Relaxed structures: Na2PdC2

In Na2PdC2, every Na atom was replaced by Li, K, Rb or Cs. Each began in the structure of Na2PdC2, and the atoms and the lattice relaxed within its symmetry.

Li2PdC2 (P-3m1), relaxed in PBEsol (VASP):
{"group": "P-3m1", "cell": {"a": 3.774, "c": 5.217}, "sites": [["C", "2c", 0, 0, 0.3787], ["Li", "2d", "1/3", "2/3", 0.7041], ["Pd", "1a", 0, 0, 0]]}

Li2PdC2 (P-3m1), relaxed in PBE (GPAW):
{"group": "P-3m1", "cell": {"a": 3.839, "c": 5.268}, "sites": [["C", "2c", 0, 0, 0.3799], ["Li", "2d", "1/3", "2/3", 0.7065], ["Pd", "1a", 0, 0, 0]]}
